Relaxed structures: VO2

In VO2, one V atom in 8 was replaced by W or Bi. All runs used one cell of 24 atoms, in which the atoms and the lattice relaxed.

W substituting for V in VO2 (P42/mnm), 1 in 8, spin-polarized, relaxed in r2SCAN (VASP):
{"group": "Immm", "cell": {"a": 6.441, "b": 6.521, "c": 11.527}, "sites": [["O", "4e", 0.2005, 0, 0], ["O", "4f", 0.1986, 0, 0.5], ["O", "8l", 0, 0.2974, 0.3727], ["O", "8l", 0, 0.3032, 0.1229], ["O", "8m", 0.2026, 0, 0.2492], ["V", "2b", 0, 0.5, 0.5], ["V", "4i", 0, 0, 0.1254], ["V", "4i", 0, 0, 0.3679], ["V", "4j", 0, 0.5, 0.2621], ["W", "2d", 0, 0.5, 0]]}

W substituting for V in VO2 (P42/mnm), 1 in 8, spin-polarized, relaxed in PBEsol (VASP):
{"group": "Immm", "cell": {"a": 6.43, "b": 6.499, "c": 11.402}, "sites": [["O", "4e", 0.1989, 0, 0], ["O", "4f", 0.1974, 0, 0.5], ["O", "8l", 0, 0.2975, 0.3751], ["O", "8l", 0, 0.2999, 0.1238], ["O", "8m", 0.204, 0, 0.2505], ["V", "2b", 0, 0.5, 0.5], ["V", "4i", 0, 0, 0.1262], ["V", "4i", 0, 0, 0.3679], ["V", "4j", 0, 0.5, 0.2606], ["W", "2d", 0, 0.5, 0]]}

Bi substituting for V in VO2 (P42/mnm), 1 in 8, spin-polarized, relaxed in r2SCAN (VASP):
{"group": "Immm", "cell": {"a": 6.442, "b": 6.564, "c": 11.866}, "sites": [["Bi", "2b", 0, 0.5, 0.5], ["O", "4g", 0, 0.189, 0], ["O", "4h", 0, 0.1702, 0.5], ["O", "8l", 0, 0.2035, 0.2609], ["O", "8m", 0.196, 0.5, 0.1202], ["O", "8m", 0.2173, 0.5, 0.3499], ["V", "2d", 0, 0.5, 0], ["V", "4i", 0, 0, 0.1267], ["V", "4i", 0, 0, 0.3696], ["V", "4j", 0, 0.5, 0.2411]]}
